Relaxed structures: Ge2Sb4STe7

One point defect at a time was put into Ge2Sb4STe7: Sb-on-Ge antisite (6-fold site); Te vacancy (site 4 of 7); Te vacancy (site 5 of 7). The perfect cell has 42 atoms. Its lattice was held, and the atoms relaxed.

Ge2Sb4STe7 (Cm), relaxed in r2SCAN+rVV10:
{"group": "Cm", "cell": {"a": 7.279, "b": 4.201, "c": 27.563, "beta": 95.01}, "sites": [["Ge", "2a", 0.2115, 0.5, 0.1323], ["Ge", "2a", 0.215, 0, 0.6457], ["S", "2a", 0.3531, 0, 0.0616], ["Sb", "2a", 0.0003, 0.5, 0.5025], ["Sb", "2a", 0.0054, 0, 0.0151], ["Sb", "2a", 0.285, 0.5, 0.3554], ["Sb", "2a", 0.2902, 0, 0.8682], ["Te", "2a", 0.0613, 0, 0.1838], ["Te", "2a", 0.0648, 0.5, 0.6972], ["Te", "2a", 0.1434, 0, 0.4304], ["Te", "2a", 0.1479, 0.5, 0.9436], ["Te", "2a", 0.3546, 0.5, 0.5665], ["Te", "2a", 0.4314, 0, 0.2927], ["Te", "2a", 0.4361, 0.5, 0.8051]]}

A neutral Sb-on-Ge antisite (6-fold site) in Ge2Sb4STe7 (Cm), 42-atom cell, relaxed in r2SCAN+rVV10:
42
Lattice="-6.3041 -3.6397 0.0028 6.3026 -3.637 -0.0014 2.0924 1.2081 27.4567" pbc="T T T"
Te -0.017 -4.857 1.529
Te 2.087 -1.223 1.528
Te -2.103 -1.214 1.625
Sb 0.022 -2.387 3.646
Sb 4.246 -2.424 3.645
Sb -4.132 -2.386 3.667
Te -2.108 -3.631 5.368
Te 2.104 -3.647 5.366
Te -0.021 -0.012 5.368
Te -0.025 -4.867 8.294
Te -2.124 -1.226 8.309
Te 2.075 -1.225 8.293
Ge -4.23 -2.442 9.713
Ge -0.021 -2.437 9.709
Ge 4.182 -2.437 9.708
Te -2.118 -3.646 11.875
Te 2.086 -3.648 11.874
Te -0.013 -0.007 11.867
Sb -0.02 -4.86 13.626
Sb -2.118 -1.223 13.629
Sb 2.083 -1.224 13.625
Te -4.214 -2.433 15.615
Te -0.014 -2.433 15.62
Te 4.188 -2.433 15.619
Sb -2.11 -3.647 17.66
Sb 2.089 -3.641 17.659
Sb -0.012 -0.007 17.659
Te -0.014 -4.859 19.384
Te -2.11 -1.218 19.385
Te 2.088 -1.22 19.383
Te 0.018 -2.477 22.409
Te -4.135 -2.388 22.409
Te 4.166 -2.383 22.407
Ge -2.099 -3.642 23.945
Ge 2.099 -3.634 23.943
Sb 0.009 0.005 23.871
S 0.022 -4.722 25.757
S -2.182 -1.26 25.779
S 2.224 -1.257 25.756
Sb -0.027 -2.455 27.094
Sb -4.208 -2.429 27.106
Sb 4.163 -2.433 27.093

A neutral Sb-on-Ge antisite (6-fold site) in Ge2Sb4STe7 (Cm), 42-atom cell, relaxed in rVV10:
42
Lattice="-6.4706 -3.7358 -0.0008 6.4614 -3.7199 0.0004 2.1595 1.2468 27.5029" pbc="T T T"
Te -0.018 -4.977 1.546
Te 2.143 -1.247 1.546
Te -2.162 -1.248 1.604
Sb -4.249 -2.453 3.727
Sb 0.025 -2.451 3.731
Sb 4.352 -2.473 3.731
Te -2.158 -3.723 5.448
Te 2.159 -3.727 5.449
Te -0.006 -0.003 5.455
Te -0.028 -4.984 8.211
Te -2.179 -1.258 8.219
Te 2.131 -1.252 8.211
Ge -4.336 -2.503 9.656
Ge -0.02 -2.492 9.653
Ge 4.293 -2.491 9.653
Te -2.168 -3.734 11.9
Te 2.143 -3.731 11.9
Te -0.005 -0.003 11.895
Sb -0.014 -4.975 13.674
Sb -2.166 -1.251 13.676
Sb 2.146 -1.245 13.674
Te -4.318 -2.493 15.673
Te -0.008 -2.487 15.678
Te 4.303 -2.483 15.679
Sb -2.157 -3.73 17.778
Sb 2.153 -3.723 17.778
Sb 0.002 0.001 17.771
Te -0.007 -4.972 19.512
Te -2.156 -1.245 19.515
Te 2.151 -1.24 19.512
Te -4.246 -2.451 22.328
Te 0.014 -2.538 22.335
Te 4.271 -2.438 22.335
Sb 0.01 0.006 23.83
Ge -2.154 -3.725 23.894
Ge 2.159 -3.723 23.894
S 0.017 -4.891 25.774
S -2.189 -1.264 25.779
S 2.234 -1.259 25.775
Sb -4.305 -2.486 27.134
Sb -0.011 -2.504 27.135
Sb 4.287 -2.477 27.135

A neutral Te vacancy (site 4 of 7) in Ge2Sb4STe7 (Cm), 42-atom cell, relaxed in r2SCAN+rVV10:
41
Lattice="-6.3041 -3.6397 0.0028 6.3026 -3.637 -0.0014 2.0924 1.2081 27.4567" pbc="T T T"
Te -0.008 -4.857 1.525
Te 2.092 -1.216 1.524
Te -2.108 -1.217 1.644
Sb -4.165 -2.405 3.649
Sb 4.197 -2.464 3.655
Sb -0.036 -2.41 3.656
Te -2.104 -3.631 5.39
Te 2.106 -3.644 5.389
Te -0.013 -0.007 5.382
Te -0.008 -4.821 8.385
Te -2.149 -1.24 8.403
Te 2.123 -1.233 8.383
Ge -0.005 -2.457 9.82
Ge -4.192 -2.42 9.833
Ge 4.172 -2.413 9.819
Te -2.09 -3.642 11.991
Te 2.104 -3.626 11.989
Sb 0.023 -4.999 13.628
Sb -1.899 -1.096 13.558
Sb 1.985 -1.118 13.627
Te -0.008 -2.471 15.564
Te -4.154 -2.398 15.606
Te 4.159 -2.408 15.563
Sb 0.039 0.022 17.434
Sb -2.1 -3.628 17.729
Sb 2.111 -3.641 17.727
Te -0.002 -4.864 19.365
Te -2.108 -1.217 19.378
Te 2.089 -1.207 19.363
Te -4.252 -2.455 22.379
Te 4.193 -2.451 22.378
Te -0.028 -2.42 22.38
Ge -2.129 -3.653 23.802
Ge 2.074 -3.654 23.801
Ge -0.025 -0.014 23.801
S -0.025 -4.752 25.756
S -2.214 -1.278 25.754
S 2.175 -1.283 25.755
Sb -0.012 -2.477 27.046
Sb -4.175 -2.411 27.05
Sb 4.151 -2.409 27.044

A neutral Te vacancy (site 4 of 7) in Ge2Sb4STe7 (Cm), 42-atom cell, relaxed in rVV10:
41
Lattice="-6.4706 -3.7358 -0.0008 6.4614 -3.7199 0.0004 2.1595 1.2468 27.5029" pbc="T T T"
Te -0.004 -4.971 1.562
Te -2.153 -1.243 1.61
Te 2.154 -1.238 1.562
Sb -4.284 -2.474 3.723
Sb -0.013 -2.475 3.729
Sb 4.312 -2.493 3.73
Te -2.152 -3.722 5.473
Te 2.162 -3.722 5.474
Te 0.005 0.003 5.461
Te -0.012 -4.95 8.3
Te -2.186 -1.262 8.293
Te 2.169 -1.255 8.3
Ge -4.281 -2.472 9.76
Ge -0.01 -2.525 9.755
Ge 4.27 -2.466 9.755
Te -2.166 -3.739 11.986
Te 2.14 -3.727 11.986
Sb -0.006 -5.173 13.632
Sb -1.995 -1.152 13.634
Sb 1.979 -1.139 13.633
Te -4.273 -2.467 15.621
Te -0.006 -2.537 15.616
Te 4.261 -2.457 15.616
Sb 0.003 0.001 17.543
Sb -2.161 -3.729 17.853
Sb 2.152 -3.727 17.854
Te -0.003 -4.993 19.496
Te -2.137 -1.234 19.5
Te 2.135 -1.226 19.496
Te -4.317 -2.492 22.315
Te 0.002 -2.473 22.323
Te 4.32 -2.481 22.324
Ge -2.152 -3.726 23.775
Ge 2.159 -3.72 23.776
Ge 0.011 0.006 23.777
S -0.009 -4.92 25.785
S -2.195 -1.267 25.784
S 2.196 -1.267 25.786
Sb -4.281 -2.472 27.101
Sb 0.006 -2.504 27.095
Sb 4.296 -2.463 27.096

A neutral Te vacancy (site 5 of 7) in Ge2Sb4STe7 (Cm), 42-atom cell, relaxed in r2SCAN+rVV10:
41
Lattice="-6.3041 -3.6397 0.0028 6.3026 -3.637 -0.0014 2.0924 1.2081 27.4567" pbc="T T T"
Te -0.099 -4.868 1.59
Te 2.037 -1.289 1.588
Te -2.084 -1.203 1.697
Sb -4.114 -2.375 3.519
Sb 4.209 -2.476 3.738
Sb -0.042 -2.393 3.74
Te 2.052 -3.702 5.394
Te -2.181 -3.648 5.396
Te -0.059 -0.034 5.401
Te -0.085 -4.906 8.401
Te -2.198 -1.269 8.415
Te 2.012 -1.257 8.399
Ge -4.29 -2.477 9.816
Ge -0.088 -2.476 9.812
Ge 4.115 -2.475 9.81
Te -2.166 -3.68 11.976
Te 2.033 -3.673 11.975
Te -0.077 -0.044 11.974
Sb -0.088 -4.878 13.731
Sb 2.034 -1.274 13.729
Sb -2.149 -1.241 13.729
Te -0.057 -2.463 15.702
Te 4.141 -2.455 15.7
Te -4.265 -2.463 15.778
Sb -2.173 -3.656 17.77
Sb 2.05 -3.691 17.769
Sb -0.042 -0.024 17.772
Te -0.01 -4.902 19.487
Te -2.196 -1.268 19.515
Te 2.052 -1.195 19.485
Te 0.124 -2.426 22.332
Te 4.264 -2.316 22.331
Ge 0.274 0.158 23.397
Ge -2.007 -3.565 23.772
Ge 2.211 -3.593 23.771
S -1.134 -0.655 25.109
S -0.574 -4.456 25.471
S 2.156 -1.906 25.469
Sb 4.186 -2.641 26.91
Sb -0.196 -2.331 26.912
Sb -3.591 -2.073 27.233

A neutral Te vacancy (site 5 of 7) in Ge2Sb4STe7 (Cm), 42-atom cell, relaxed in rVV10:
41
Lattice="-6.4706 -3.7358 -0.0008 6.4614 -3.7199 0.0004 2.1595 1.2468 27.5029" pbc="T T T"
Te -0.078 -5 1.559
Te 2.092 -1.288 1.559
Te -2.121 -1.225 1.619
Sb -4.177 -2.412 3.561
Sb 4.358 -2.496 3.786
Sb 0.008 -2.433 3.785
Te 2.118 -3.768 5.459
Te -2.214 -3.738 5.458
Te -0.013 -0.008 5.461
Te -0.103 -5.033 8.265
Te -2.271 -1.311 8.266
Te 2.051 -1.293 8.265
Ge -4.411 -2.547 9.713
Ge -0.106 -2.542 9.709
Ge 4.207 -2.541 9.709
Te -2.226 -3.771 11.979
Te 2.082 -3.762 11.98
Te -0.08 -0.046 11.977
Sb -0.094 -4.996 13.759
Sb -2.201 -1.271 13.758
Sb 2.087 -1.303 13.759
Te -0.058 -2.52 15.74
Te 4.25 -2.51 15.74
Te -4.377 -2.527 15.829
Sb 2.112 -3.775 17.882
Sb -2.223 -3.739 17.882
Sb -0.029 -0.017 17.878
Te 0.002 -5.018 19.609
Te -2.255 -1.302 19.642
Te 2.117 -1.21 19.609
Te 0.102 -2.484 22.329
Te 4.361 -2.39 22.33
Ge 0.23 0.133 23.501
Ge -2.027 -3.696 23.849
Ge 2.247 -3.627 23.85
S -1.267 -0.731 25.195
S -0.48 -4.649 25.509
S 2.195 -1.811 25.509
Sb 4.361 -2.594 26.978
Sb -0.075 -2.382 26.978
Sb -3.853 -2.225 27.245
